Relaxed structures: Ni2MnSb

The Mn and Sb atoms of Ni2MnSb were arranged in different patterns on the sites that they share. All patterns used one cell of 16 atoms with 8 of these sites, and the atoms and the lattice relaxed.

Ni2MnSb (P42/mmc), spin-polarized, relaxed in PBEsol (Quantum ESPRESSO):
{"group": "P4_2/mmc", "cell": {"a": 6.103, "c": 5.935}, "sites": [["Mn", "2b", 0.5, 0.5, 0], ["Mn", "2c", 0, 0.5, 0], ["Ni", "8n", 0.2697, 0.2697, 0.25], ["Sb", "2a", 0, 0, 0], ["Sb", "2d", 0, 0.5, 0.5]]}

Ni2MnSb (P4/mmm), spin-polarized, relaxed in PBEsol (Quantum ESPRESSO):
{"group": "P4/mmm", "cell": {"a": 3.199, "c": 5.373}, "sites": [["Mn", "1b", 0, 0, 0.5], ["Ni", "2h", 0.5, 0.5, 0.27], ["Sb", "1a", 0, 0, 0]]}
